Relaxed structures: NbNiSn

In NbNiSn, one Sn atom in 12 was replaced by Zn, In or Sb. All runs used one cell of 36 atoms, in which the atoms and the lattice relaxed.

NbNiSn (P63/mmc), relaxed in PBEsol (our DFT code):
{"group": "P6_3/mmc", "cell": {"a": 4.379, "c": 5.783}, "sites": [["Nb", "2a", 0, 0, 0], ["Ni", "2d", "1/3", "2/3", 0.75], ["Sn", "2c", "1/3", "2/3", 0.25]]}

NbNiSn (P63/mmc), relaxed in SOGGA11 (VASP):
{"group": "P6_3/mmc", "cell": {"a": 4.517, "c": 5.816}, "sites": [["Nb", "2a", 0, 0, 0], ["Ni", "2c", "1/3", "2/3", 0.25], ["Sn", "2d", "1/3", "2/3", 0.75]]}

NbNiSn (P63/mmc), relaxed in HSE06 (our DFT code):
{"group": "P6_3/mmc", "cell": {"a": 4.387, "c": 5.812}, "sites": [["Nb", "2a", 0, 0, 0], ["Ni", "2d", "1/3", "2/3", 0.75], ["Sn", "2c", "1/3", "2/3", 0.25]]}

Zn substituting for Sn in NbNiSn (P63/mmc), 1 in 12, relaxed in r2SCAN (our DFT code):
{"group": "P-62m", "cell": {"a": 7.587, "c": 11.646}, "sites": [["Nb", "6i", 0, 0.668, 0.3747], ["Nb", "6i", 0, 0.6789, 0.1215], ["Ni", "2e", 0, 0, 0.2557], ["Ni", "3f", 0, 0.3254, 0], ["Ni", "3g", 0, 0.3334, 0.5], ["Ni", "4h", "1/3", "2/3", 0.2495], ["Sn", "1b", 0, 0, 0.5], ["Sn", "2c", "1/3", "2/3", 0], ["Sn", "2d", "1/3", "2/3", 0.5], ["Sn", "6i", 0, 0.3359, 0.2475], ["Zn", "1a", 0, 0, 0]]}

Zn substituting for Sn in NbNiSn (P63/mmc), 1 in 12, relaxed in PBEsol (our DFT code):
{"group": "P-62m", "cell": {"a": 7.55, "c": 11.548}, "sites": [["Nb", "6i", 0, 0.668, 0.3747], ["Nb", "6i", 0, 0.6784, 0.1215], ["Ni", "2e", 0, 0, 0.2536], ["Ni", "3f", 0, 0.3251, 0], ["Ni", "3g", 0, 0.3333, 0.5], ["Ni", "4h", "1/3", "2/3", 0.249], ["Sn", "1b", 0, 0, 0.5], ["Sn", "2c", "1/3", "2/3", 0], ["Sn", "2d", "1/3", "2/3", 0.5], ["Sn", "6i", 0, 0.336, 0.2478], ["Zn", "1a", 0, 0, 0]]}

Zn substituting for Sn in NbNiSn (P63/mmc), 1 in 12, relaxed in SOGGA11 (VASP):
{"group": "P-62m", "cell": {"a": 7.794, "c": 11.605}, "sites": [["Nb", "6i", 0, 0.6674, 0.3756], ["Nb", "6i", 0, 0.6767, 0.1206], ["Ni", "2e", 0, 0, 0.2547], ["Ni", "3f", 0, 0.3241, 0], ["Ni", "3g", 0, 0.3332, 0.5], ["Ni", "4h", "1/3", "2/3", 0.2496], ["Sn", "1b", 0, 0, 0.5], ["Sn", "2c", "1/3", "2/3", 0], ["Sn", "2d", "1/3", "2/3", 0.5], ["Sn", "6i", 0, 0.3348, 0.2476], ["Zn", "1a", 0, 0, 0]]}

Zn substituting for Sn in NbNiSn (P63/mmc), 1 in 12, relaxed in HSE06 (our DFT code):
{"group": "P-62m", "cell": {"a": 7.567, "c": 11.608}, "sites": [["Nb", "6i", 0, 0.6675, 0.375], ["Nb", "6i", 0, 0.6768, 0.1214], ["Ni", "2e", 0, 0, 0.2574], ["Ni", "3f", 0, 0.3269, 0], ["Ni", "3g", 0, 0.3333, 0.5], ["Ni", "4h", "1/3", "2/3", 0.2498], ["Sn", "1b", 0, 0, 0.5], ["Sn", "2c", "1/3", "2/3", 0], ["Sn", "2d", "1/3", "2/3", 0.5], ["Sn", "6i", 0, 0.3348, 0.2475], ["Zn", "1a", 0, 0, 0]]}

In substituting for Sn in NbNiSn (P63/mmc), 1 in 12, relaxed in r2SCAN (our DFT code):
{"group": "P-62m", "cell": {"a": 7.625, "c": 11.65}, "sites": [["In", "1a", 0, 0, 0], ["Nb", "6i", 0, 0.6662, 0.375], ["Nb", "6i", 0, 0.6667, 0.1244], ["Ni", "2e", 0, 0, 0.2548], ["Ni", "3f", 0, 0.3341, 0], ["Ni", "3g", 0, 0.3332, 0.5], ["Ni", "4h", "1/3", "2/3", 0.2515], ["Sn", "1b", 0, 0, 0.5], ["Sn", "2c", "1/3", "2/3", 0], ["Sn", "2d", "1/3", "2/3", 0.5], ["Sn", "6i", 0, 0.3325, 0.2486]]}

In substituting for Sn in NbNiSn (P63/mmc), 1 in 12, relaxed in PBEsol (our DFT code):
{"group": "P-62m", "cell": {"a": 7.585, "c": 11.559}, "sites": [["In", "1a", 0, 0, 0], ["Nb", "6i", 0, 0.6663, 0.375], ["Nb", "6i", 0, 0.6669, 0.1244], ["Ni", "2e", 0, 0, 0.2536], ["Ni", "3f", 0, 0.334, 0], ["Ni", "3g", 0, 0.3332, 0.5], ["Ni", "4h", "1/3", "2/3", 0.251], ["Sn", "1b", 0, 0, 0.5], ["Sn", "2c", "1/3", "2/3", 0], ["Sn", "2d", "1/3", "2/3", 0.5], ["Sn", "6i", 0, 0.3326, 0.2489]]}

In substituting for Sn in NbNiSn (P63/mmc), 1 in 12, relaxed in SOGGA11 (VASP):
{"group": "P-62m", "cell": {"a": 7.829, "c": 11.623}, "sites": [["In", "1a", 0, 0, 0], ["Nb", "6i", 0, 0.6653, 0.1244], ["Nb", "6i", 0, 0.6658, 0.375], ["Ni", "2e", 0, 0, 0.2544], ["Ni", "3f", 0, 0.3336, 0], ["Ni", "3g", 0, 0.3329, 0.5], ["Ni", "4h", "1/3", "2/3", 0.2523], ["Sn", "1b", 0, 0, 0.5], ["Sn", "2c", "1/3", "2/3", 0], ["Sn", "2d", "1/3", "2/3", 0.5], ["Sn", "6i", 0, 0.3319, 0.2484]]}

In substituting for Sn in NbNiSn (P63/mmc), 1 in 12, relaxed in HSE06 (our DFT code):
{"group": "P-62m", "cell": {"a": 7.603, "c": 11.612}, "sites": [["In", "1a", 0, 0, 0], ["Nb", "6i", 0, 0.6661, 0.375], ["Nb", "6i", 0, 0.6665, 0.1243], ["Ni", "2e", 0, 0, 0.2557], ["Ni", "3f", 0, 0.3346, 0], ["Ni", "3g", 0, 0.3331, 0.5], ["Ni", "4h", "1/3", "2/3", 0.2518], ["Sn", "1b", 0, 0, 0.5], ["Sn", "2c", "1/3", "2/3", 0], ["Sn", "2d", "1/3", "2/3", 0.5], ["Sn", "6i", 0, 0.3323, 0.2486]]}

Sb substituting for Sn in NbNiSn (P63/mmc), 1 in 12, relaxed in r2SCAN (our DFT code):
{"group": "P-62m", "cell": {"a": 7.629, "c": 11.636}, "sites": [["Nb", "6i", 0, 0.6673, 0.3747], ["Nb", "6i", 0, 0.6677, 0.125], ["Ni", "2e", 0, 0, 0.2523], ["Ni", "3f", 0, 0.3334, 0], ["Ni", "3g", 0, 0.3336, 0.5], ["Ni", "4h", "1/3", "2/3", 0.2504], ["Sb", "1a", 0, 0, 0], ["Sn", "1b", 0, 0, 0.5], ["Sn", "2c", "1/3", "2/3", 0], ["Sn", "2d", "1/3", "2/3", 0.5], ["Sn", "6i", 0, 0.3346, 0.2502]]}

Sb substituting for Sn in NbNiSn (P63/mmc), 1 in 12, relaxed in PBEsol (our DFT code):
{"group": "P-62m", "cell": {"a": 7.587, "c": 11.554}, "sites": [["Nb", "6i", 0, 0.6672, 0.3747], ["Nb", "6i", 0, 0.6676, 0.125], ["Ni", "2e", 0, 0, 0.2506], ["Ni", "3f", 0, 0.3334, 0], ["Ni", "3g", 0, 0.3335, 0.5], ["Ni", "4h", "1/3", "2/3", 0.2498], ["Sb", "1a", 0, 0, 0], ["Sn", "1b", 0, 0, 0.5], ["Sn", "2c", "1/3", "2/3", 0], ["Sn", "2d", "1/3", "2/3", 0.5], ["Sn", "6i", 0, 0.3344, 0.2503]]}

Sb substituting for Sn in NbNiSn (P63/mmc), 1 in 12, relaxed in SOGGA11 (VASP):
{"group": "P-62m", "cell": {"a": 7.829, "c": 11.61}, "sites": [["Nb", "6i", 0, 0.6675, 0.3745], ["Nb", "6i", 0, 0.6686, 0.1249], ["Ni", "2e", 0, 0, 0.2491], ["Ni", "3f", 0, 0.335, 0], ["Ni", "3g", 0, 0.3336, 0.5], ["Ni", "4h", "1/3", "2/3", 0.2493], ["Sb", "1a", 0, 0, 0], ["Sn", "1b", 0, 0, 0.5], ["Sn", "2c", "1/3", "2/3", 0], ["Sn", "2d", "1/3", "2/3", 0.5], ["Sn", "6i", 0, 0.335, 0.2504]]}

Sb substituting for Sn in NbNiSn (P63/mmc), 1 in 12, relaxed in HSE06 (our DFT code):
{"group": "P-62m", "cell": {"a": 7.592, "c": 11.641}, "sites": [["Nb", "6i", 0, 0.667, 0.3747], ["Nb", "6i", 0, 0.6679, 0.1249], ["Ni", "2e", 0, 0, 0.262], ["Ni", "3f", 0, 0.3326, 0], ["Ni", "3g", 0, 0.3339, 0.5], ["Ni", "4h", "1/3", "2/3", 0.255], ["Sb", "1a", 0, 0, 0], ["Sn", "1b", 0, 0, 0.5], ["Sn", "2c", "1/3", "2/3", 0], ["Sn", "2d", "1/3", "2/3", 0.5], ["Sn", "6i", 0, 0.3344, 0.2492]]}
